Li2MnF6 (P-3m1)

The starting structure is Materials Project mp-17754.

VASP relaxed the atoms and the lattice in PBE+U, with PBE PAW potentials (Li_sv, F, Mn_pv), a 520 eV cutoff, Gaussian smearing of 0.05 eV, U = 3.9 eV on Mn d and 3×3×5 k-points along the computed cell's own vectors. r2SCAN was run once at that geometry, with no U, from the same starting spins. The spins are collinear and spin–orbit coupling is left out, so no moment has an orbital part. An atom's moment is the part within a sphere round it, so the atoms' moments needn't add up to the cell's. In a test, such moments on V to Ni lay typically 0.2 to 0.4 μB from measured ordered moments. In a test, a search of spin orders like the one below ended with antiparallel spins for three in four known antiferromagnets, and with parallel ones for seven in eight ferromagnets.

Computing times, on virtual CPUs of a shared server
Method | k-points | Work | Runs | Total CPU time
PBE+U (VASP) | 3×3×5 | 1 cell of 27 atoms, relaxed | 4 | 1.7 h
r2SCAN (VASP) | 3×3×5 | 1 cell of 27 atoms, fixed geometry | 1 | 81 min
A total includes any relaxation, mostly from another method's geometry, and further runs for band edges, spin states, other properties or references, whose cells and meshes can differ.

The PBE+U formation energy is against the pure elements, each relaxed by the same method but with no U on Mn. It includes the fitted corrections of Wang et al. (2021) that the Materials Project uses: −0.462 eV for each F and −1.668 eV for each Mn. In a test on known compounds, such values lay typically 0.05 eV per atom from measured enthalpies, and over 0.18 in one case of ten. It doesn't show whether the crystal is stable against other compounds.

The crystal is trigonal (P-3m1). Its 27-atom cell in JSON:
{"lattice_angstrom": [[8.6492, 0.0, 0.0], [-4.3246, 7.4905, 0.0], [0.0, 0.0, 4.4794]], "species": ["Li", "Li", "Li", "Li", "Li", "Li", "F", "F", "F", "F", "F", "F", "F", "F", "F", "F", "F", "F", "F", "F", "F", "F", "F", "F", "Mn", "Mn", "Mn"], "fractional": [[0.3432, 0.3432, 0.0], [0.0, 0.6568, 0.0], [0.6568, 0.0, 0.0], [0.3432, 0.0, 0.0], [0.6568, 0.6568, 0.0], [0.0, 0.3432, 0.0], [0.7897, 0.8949, 0.2142], [0.8949, 0.7897, 0.7859], [0.8949, 0.1051, 0.7859], [0.2325, 0.7675, 0.7229], [0.2325, 0.465, 0.7229], [0.2103, 0.1051, 0.7859], [0.465, 0.2325, 0.2771], [0.7675, 0.535, 0.2771], [0.7675, 0.2325, 0.2771], [0.4351, 0.5649, 0.248], [0.4351, 0.8701, 0.248], [0.1299, 0.5649, 0.248], [0.8701, 0.4351, 0.752], [0.5649, 0.1299, 0.752], [0.5649, 0.4351, 0.752], [0.1051, 0.8949, 0.2142], [0.535, 0.7675, 0.7229], [0.1051, 0.2103, 0.2142], [0.6667, 0.3333, 0.512], [0.3333, 0.6667, 0.488], [0.0, 0.0, 0.0]]}

Spin moments in μB, in the same order of atoms:
PBE+U: 0.00 0.00 0.00 0.00 0.00 0.00 −0.01 −0.01 −0.01 0.00 0.00 −0.01 0.00 0.00 0.00 0.00 0.00 0.00 0.00 0.00 0.00 −0.01 0.00 −0.01 2.97 2.97 3.00
r2SCAN: 0.00 0.00 0.00 0.00 0.00 0.00 0.02 0.02 0.02 0.02 0.02 0.02 0.02 0.02 0.02 0.02 0.02 0.02 0.02 0.02 0.02 0.02 0.02 0.02 2.82 2.82 2.84

Net spin moment of the 27-atom cell: PBE+U gives 9.00 μB, r2SCAN gives 9.00 μB
Formation energy: PBE+U gives −2.856 eV/atom
Volume: PBE+U gives 10.75 Å³ per atom

In PBE+U the state given has parallel spins, and a gap at the computed k-points. Its spins started with sizes of 5 μB on Mn. The crystal was first relaxed from a start with parallel spins, and two other patterns of signs were then tried at that geometry. The first state is the one given. The nearest other had antiparallel spins that don't cancel, with a net moment of 3.00 μB for this cell, and lay within 1 meV per atom of Mn of it, above or below. So small a difference leaves the true order open. The relaxation kept the symmetry of the atoms and their starting spins. Any distortions of under 0.02 Å were then averaged out.

The measured lattice constant a is 8.42 Å (Hoppe et al., 1961), while PBE+U gives 8.649 Å. The measured lattice constant c is 4.59 Å (Hoppe et al., 1961), while PBE+U gives 4.479 Å.